Relaxed structures: NiWO4

Biaxial strain was applied to NiWO4 in the (010) plane. Positive strain is tensile. The atoms and the rest of the lattice relaxed, so that the only stress is the imposed one.

NiWO4 (P2/c), -0.75% biaxial strain in the (010) plane, spin-polarized, not the ground state, relaxed in HSE06:
{"group": "P2/c", "cell": {"a": 4.58, "b": 5.715, "c": 4.866, "beta": 90.02}, "sites": [["Ni", "2e", 0, 0.1588, 0.75], ["O", "4g", 0.2429, 0.1244, 0.0971], ["O", "4g", 0.2807, 0.3929, 0.568], ["W", "2f", 0.5, 0.3204, 0.25]]}

NiWO4 (P2/c), -0.75% biaxial strain in the (010) plane, spin-polarized, not the ground state, relaxed in PBEsol:
{"group": "P2/c", "cell": {"a": 4.497, "b": 5.665, "c": 4.856, "beta": 90.13}, "sites": [["Ni", "2e", 0, 0.1527, 0.75], ["O", "4g", 0.2383, 0.1203, 0.4078], ["O", "4g", 0.2742, 0.3912, 0.9271], ["W", "2f", 0.5, 0.3222, 0.25]]}

NiWO4 (P2/c), -0.75% biaxial strain in the (010) plane, spin-polarized, not the ground state, relaxed in r2SCAN:
{"group": "P2/c", "cell": {"a": 4.548, "b": 5.701, "c": 4.866, "beta": 90.15}, "sites": [["Ni", "2e", 0, 0.1564, 0.75], ["O", "4g", 0.2411, 0.1219, 0.4056], ["O", "4g", 0.2773, 0.3922, 0.9302], ["W", "2f", 0.5, 0.3199, 0.25]]}

NiWO4 (P2/c), -0.75% biaxial strain in the (010) plane, spin-polarized, not the ground state, relaxed in r2SCAN+rVV10:
{"group": "P2/c", "cell": {"a": 4.528, "b": 5.683, "c": 4.853, "beta": 90.26}, "sites": [["Ni", "2e", 0, 0.1564, 0.75], ["O", "4g", 0.241, 0.1208, 0.4063], ["O", "4g", 0.2758, 0.3927, 0.9296], ["W", "2f", 0.5, 0.3197, 0.25]]}

NiWO4 (P2/c), +0.75% biaxial strain in the (010) plane, spin-polarized, not the ground state, relaxed in HSE06:
{"group": "P2/c", "cell": {"a": 4.649, "b": 5.636, "c": 4.939, "beta": 90.02}, "sites": [["Ni", "2e", 0, 0.1589, 0.75], ["O", "4g", 0.2429, 0.1244, 0.0991], ["O", "4g", 0.2844, 0.3908, 0.5666], ["W", "2f", 0.5, 0.3204, 0.25]]}

NiWO4 (P2/c), +0.75% biaxial strain in the (010) plane, spin-polarized, not the ground state, relaxed in PBEsol:
{"group": "P2/c", "cell": {"a": 4.564, "b": 5.584, "c": 4.93, "beta": 90.13}, "sites": [["Ni", "2e", 0, 0.1526, 0.75], ["O", "4g", 0.2378, 0.1206, 0.4064], ["O", "4g", 0.2782, 0.3889, 0.9287], ["W", "2f", 0.5, 0.3221, 0.25]]}

NiWO4 (P2/c), +0.75% biaxial strain in the (010) plane, spin-polarized, not the ground state, relaxed in r2SCAN:
{"group": "P2/c", "cell": {"a": 4.617, "b": 5.622, "c": 4.939, "beta": 90.15}, "sites": [["Ni", "2e", 0, 0.1565, 0.75], ["O", "4g", 0.2409, 0.122, 0.4038], ["O", "4g", 0.281, 0.3901, 0.9317], ["W", "2f", 0.5, 0.3199, 0.25]]}

NiWO4 (P2/c), +0.75% biaxial strain in the (010) plane, spin-polarized, not the ground state, relaxed in r2SCAN+rVV10:
{"group": "P2/c", "cell": {"a": 4.596, "b": 5.604, "c": 4.926, "beta": 90.26}, "sites": [["Ni", "2e", 0, 0.1567, 0.75], ["O", "4g", 0.2407, 0.121, 0.4047], ["O", "4g", 0.2796, 0.3905, 0.9311], ["W", "2f", 0.5, 0.3196, 0.25]]}

NiWO4 (P2/c), +1.5% biaxial strain in the (010) plane, spin-polarized, not the ground state, relaxed in HSE06:
{"group": "P2/c", "cell": {"a": 4.684, "b": 5.599, "c": 4.976, "beta": 90.02}, "sites": [["Ni", "2e", 0, 0.159, 0.75], ["O", "4g", 0.2429, 0.1244, 0.1004], ["O", "4g", 0.2862, 0.3898, 0.566], ["W", "2f", 0.5, 0.3206, 0.25]]}

NiWO4 (P2/c), +1.5% biaxial strain in the (010) plane, spin-polarized, not the ground state, relaxed in PBEsol:
{"group": "P2/c", "cell": {"a": 4.598, "b": 5.546, "c": 4.967, "beta": 90.13}, "sites": [["Ni", "2e", 0, 0.1525, 0.75], ["O", "4g", 0.2377, 0.1209, 0.4055], ["O", "4g", 0.2802, 0.3875, 0.9294], ["W", "2f", 0.5, 0.3223, 0.25]]}

NiWO4 (P2/c), +1.5% biaxial strain in the (010) plane, spin-polarized, not the ground state, relaxed in r2SCAN:
{"group": "P2/c", "cell": {"a": 4.652, "b": 5.585, "c": 4.976, "beta": 90.15}, "sites": [["Ni", "2e", 0, 0.1566, 0.75], ["O", "4g", 0.2408, 0.1221, 0.4027], ["O", "4g", 0.2829, 0.389, 0.9323], ["W", "2f", 0.5, 0.32, 0.25]]}

NiWO4 (P2/c), +1.5% biaxial strain in the (010) plane, spin-polarized, not the ground state, relaxed in r2SCAN+rVV10:
{"group": "P2/c", "cell": {"a": 4.63, "b": 5.566, "c": 4.963, "beta": 90.26}, "sites": [["Ni", "2e", 0, 0.1567, 0.75], ["O", "4g", 0.2406, 0.1212, 0.4037], ["O", "4g", 0.2814, 0.3894, 0.9318], ["W", "2f", 0.5, 0.3197, 0.25]]}

NiWO4 (P2/c), +1.5% biaxial strain in the (010) plane, other dimensions held, spin-polarized, not the ground state, relaxed in HSE06:
{"group": "P2/c", "cell": {"a": 4.684, "b": 5.674, "c": 4.976, "beta": 90.02}, "sites": [["Ni", "2e", 0, 0.1588, 0.75], ["O", "4g", 0.2434, 0.1263, 0.1009], ["O", "4g", 0.2865, 0.3902, 0.5659], ["W", "2f", 0.5, 0.3211, 0.25]]}

NiWO4 (P2/c), +1.5% biaxial strain in the (010) plane, other dimensions held, spin-polarized, not the ground state, relaxed in PBEsol:
{"group": "P2/c", "cell": {"a": 4.598, "b": 5.624, "c": 4.967, "beta": 90.13}, "sites": [["Ni", "2e", 0, 0.152, 0.75], ["O", "4g", 0.2383, 0.1225, 0.4046], ["O", "4g", 0.2807, 0.3882, 0.9295], ["W", "2f", 0.5, 0.3226, 0.25]]}

NiWO4 (P2/c), +1.5% biaxial strain in the (010) plane, other dimensions held, spin-polarized, not the ground state, relaxed in r2SCAN:
{"group": "P2/c", "cell": {"a": 4.652, "b": 5.661, "c": 4.976, "beta": 90.15}, "sites": [["Ni", "2e", 0, 0.1562, 0.75], ["O", "4g", 0.2414, 0.1238, 0.402], ["O", "4g", 0.2833, 0.3894, 0.9325], ["W", "2f", 0.5, 0.3204, 0.25]]}

NiWO4 (P2/c), +1.5% biaxial strain in the (010) plane, other dimensions held, spin-polarized, not the ground state, relaxed in r2SCAN+rVV10:
{"group": "P2/c", "cell": {"a": 4.63, "b": 5.643, "c": 4.963, "beta": 90.26}, "sites": [["Ni", "2e", 0, 0.1564, 0.75], ["O", "4g", 0.2411, 0.1228, 0.4029], ["O", "4g", 0.2818, 0.3899, 0.9319], ["W", "2f", 0.5, 0.3202, 0.25]]}
